Relaxed structures: Nb8Rh

In Nb8Rh, every Nb atom was replaced by Ti or Zr. Each began in the structure of Nb8Rh, and the atoms and the lattice relaxed within its symmetry.

Nb8Rh (I4/mmm), relaxed in PBEsol (VASP):
{"group": "I4/mmm", "cell": {"a": 9.67, "c": 3.265}, "sites": [["Nb", "8h", 0.1644, 0.1644, 0.5], ["Nb", "8i", 0, 0.3302, 0], ["Rh", "2a", 0, 0, 0]]}

Nb8Rh (I4/mmm), relaxed in rVV10 (our DFT code):
{"group": "I4/mmm", "cell": {"a": 9.843, "c": 3.342}, "sites": [["Nb", "8h", 0.1648, 0.1648, 0.5], ["Nb", "8i", 0, 0.3307, 0], ["Rh", "2a", 0, 0, 0]]}

Nb8Rh (I4/mmm), relaxed in BEEF-vdW (VASP):
{"group": "I4/mmm", "cell": {"a": 9.797, "c": 3.315}, "sites": [["Nb", "8h", 0.1649, 0.1649, 0.5], ["Nb", "8i", 0, 0.3306, 0], ["Rh", "2a", 0, 0, 0]]}

Nb8Rh (I4/mmm), relaxed in r2SCAN+D3(BJ) (our DFT code):
{"group": "I4/mmm", "cell": {"a": 9.701, "c": 3.284}, "sites": [["Nb", "8h", 0.1644, 0.1644, 0.5], ["Nb", "8i", 0, 0.3302, 0], ["Rh", "2a", 0, 0, 0]]}

Nb8Rh (I4/mmm), relaxed in HSE06 (our DFT code):
{"group": "I4/mmm", "cell": {"a": 9.703, "c": 3.299}, "sites": [["Nb", "8h", 0.1646, 0.1646, 0.5], ["Nb", "8i", 0, 0.3305, 0], ["Rh", "2a", 0, 0, 0]]}

Ti8Rh (I4/mmm), unstable to distortion according to a learned potential, relaxed in PBEsol (VASP):
{"group": "I4/mmm", "cell": {"a": 9.733, "c": 3.01}, "sites": [["Rh", "2a", 0, 0, 0], ["Ti", "8h", 0.1608, 0.1608, 0.5], ["Ti", "8i", 0, 0.3339, 0]]}

Ti8Rh (I4/mmm), unstable to distortion according to a learned potential, relaxed in rVV10 (our DFT code):
{"group": "I4/mmm", "cell": {"a": 9.886, "c": 3.066}, "sites": [["Rh", "2a", 0, 0, 0], ["Ti", "8h", 0.1615, 0.1615, 0.5], ["Ti", "8i", 0, 0.3342, 0]]}

Ti8Rh (I4/mmm), unstable to distortion according to a learned potential, relaxed in BEEF-vdW (VASP):
{"group": "I4/mmm", "cell": {"a": 9.859, "c": 3.058}, "sites": [["Rh", "2a", 0, 0, 0], ["Ti", "8h", 0.1613, 0.1613, 0.5], ["Ti", "8i", 0, 0.3343, 0]]}

Ti8Rh (I4/mmm), unstable to distortion according to a learned potential, relaxed in r2SCAN+D3(BJ) (our DFT code):
{"group": "I4/mmm", "cell": {"a": 9.76, "c": 3.036}, "sites": [["Rh", "2a", 0, 0, 0], ["Ti", "8h", 0.1605, 0.1605, 0.5], ["Ti", "8i", 0, 0.3348, 0]]}

Ti8Rh (I4/mmm), unstable to distortion according to a learned potential, relaxed in HSE06 (our DFT code):
{"group": "I4/mmm", "cell": {"a": 9.85, "c": 3.037}, "sites": [["Rh", "2a", 0, 0, 0], ["Ti", "8h", 0.1597, 0.1597, 0.5], ["Ti", "8i", 0, 0.3363, 0]]}

Zr8Rh (I4/mmm), relaxed in PBEsol (VASP):
{"group": "I4/mmm", "cell": {"a": 10.719, "c": 3.255}, "sites": [["Rh", "2a", 0, 0, 0], ["Zr", "8h", 0.1561, 0.1561, 0.5], ["Zr", "8i", 0, 0.3317, 0]]}

Zr8Rh (I4/mmm), relaxed in rVV10 (our DFT code):
{"group": "I4/mmm", "cell": {"a": 10.899, "c": 3.327}, "sites": [["Rh", "2a", 0, 0, 0], ["Zr", "8h", 0.1569, 0.1569, 0.5], ["Zr", "8i", 0, 0.3326, 0]]}

Zr8Rh (I4/mmm), relaxed in BEEF-vdW (VASP):
{"group": "I4/mmm", "cell": {"a": 10.869, "c": 3.318}, "sites": [["Rh", "2a", 0, 0, 0], ["Zr", "8h", 0.1568, 0.1568, 0.5], ["Zr", "8i", 0, 0.3325, 0]]}

Zr8Rh (I4/mmm), relaxed in r2SCAN+D3(BJ) (our DFT code):
{"group": "I4/mmm", "cell": {"a": 10.778, "c": 3.282}, "sites": [["Rh", "2a", 0, 0, 0], ["Zr", "8h", 0.156, 0.156, 0.5], ["Zr", "8i", 0, 0.3324, 0]]}

Zr8Rh (I4/mmm), relaxed in HSE06 (our DFT code):
{"group": "I4/mmm", "cell": {"a": 10.861, "c": 3.288}, "sites": [["Rh", "2a", 0, 0, 0], ["Zr", "8h", 0.1551, 0.1551, 0.5], ["Zr", "8i", 0, 0.3331, 0]]}

Zr8Rh (I4/mmm), held on the lattice of Nb8Rh, relaxed in r2SCAN (our DFT code):
{"group": "I4/mmm", "cell": {"a": 9.753, "c": 3.304}, "sites": [["Rh", "2a", 0, 0, 0], ["Zr", "8h", 0.1601, 0.1601, 0.5], ["Zr", "8i", 0, 0.3342, 0]]}

Zr8Rh (I4/mmm), held on the lattice of Nb8Rh, relaxed in PBEsol (VASP):
{"group": "I4/mmm", "cell": {"a": 9.67, "c": 3.265}, "sites": [["Rh", "2a", 0, 0, 0], ["Zr", "8h", 0.1606, 0.1606, 0.5], ["Zr", "8i", 0, 0.3333, 0]]}

Zr8Rh (I4/mmm), held on the lattice of Nb8Rh, relaxed in rVV10 (our DFT code):
{"group": "I4/mmm", "cell": {"a": 9.843, "c": 3.342}, "sites": [["Rh", "2a", 0, 0, 0], ["Zr", "8h", 0.1605, 0.1605, 0.5], ["Zr", "8i", 0, 0.3339, 0]]}

Zr8Rh (I4/mmm), held on the lattice of Nb8Rh, relaxed in BEEF-vdW (VASP):
{"group": "I4/mmm", "cell": {"a": 9.797, "c": 3.315}, "sites": [["Rh", "2a", 0, 0, 0], ["Zr", "8h", 0.1606, 0.1606, 0.5], ["Zr", "8i", 0, 0.3339, 0]]}

Zr8Rh (I4/mmm), held on the lattice of Nb8Rh, relaxed in r2SCAN+D3(BJ) (our DFT code):
{"group": "I4/mmm", "cell": {"a": 9.7, "c": 3.284}, "sites": [["Rh", "2a", 0, 0, 0], ["Zr", "8h", 0.1604, 0.1604, 0.5], ["Zr", "8i", 0, 0.334, 0]]}

Zr8Rh (I4/mmm), held on the lattice of Nb8Rh, relaxed in HSE06 (our DFT code):
{"group": "I4/mmm", "cell": {"a": 9.703, "c": 3.298}, "sites": [["Rh", "2a", 0, 0, 0], ["Zr", "8h", 0.1598, 0.1598, 0.5], ["Zr", "8i", 0, 0.3351, 0]]}
